Crystal record: ZrTi7N4 (Amm2)

The starting structure is that of Ti2N (P4_2/mnm), with 1/8 of the Ti replaced by Zr in one ordered arrangement.

How was it computed?
PBE: plane-wave DFT, gave the structure
PET-MAD-S 1.6: machine-learned potential, relaxed for itself
r2SCAN: meta-GGA DFT, relaxed for itself

Computing times, on virtual CPUs of a shared Intel Xeon (Granite Rapids) server
Method | k-points | One run
PBE | 5×6×6 | 2.7 min on 1 CPU
r2SCAN | 5×6×6 | 94 s on 1 CPU
PET-MAD-S 1.6 | n/a | under 1 s on 1 CPU
One run is the wall time to compute the 12-atom cell from scratch, at fixed geometry with those k-points, plus any analysis of its bands, orbitals and charges, which differs between methods.

The density of states is a broadened average over interpolated bands, and can be 20% or more from the value at the Fermi level itself. The k-mesh alone can make changes of about 3% in the density of states, so its trend here is hardly resolved.

Where are the atoms?
The crystal is orthorhombic (Amm2). Its primitive cell in fractional coordinates:
a, b, c = 6.144, 5.019, 5.019 Å; α, β, γ = 88.64°, 90°, 90°
N 0.5 0.498 0.498
N 0.7429 0.9923 0.9923
N 0 0.5128 0.5128
N 0.2571 0.9923 0.9923
Ti 0.5 0.7945 0.7945
Ti 0.7462 0.7027 0.299
Ti 0.5 0.2013 0.2013
Ti 0.7462 0.299 0.7027
Ti 0 0.7983 0.7983
Ti 0.2538 0.7027 0.299
Ti 0.2538 0.299 0.7027
Zr 0 0.2073 0.2073

What does the calculation predict?
Property | PBE | PET-MAD-S 1.6 | r2SCAN
Formation energy (eV/atom) | −1.282 | −1.455 | −1.428
Volume per atom (Å³) | 12.89 | 12.77 | 12.76
Bulk modulus (GPa) | n/a | 195 | n/a
Density of states within 0.4 eV of E_F (states/eV per atom) | 0.53 | n/a | 0.47
Highest phonon at Γ (cm⁻¹) | 618 | 634 | n/a

It has no band gap in PBE, and the states at the Fermi level are mainly Ti d. The tight-binding model GFN1-xTB disagrees on the highest TO phonon at Γ, giving 408 cm⁻¹.

What is known of its stability?
At 0 K, PBE finds no imaginary vibration at the zone centre.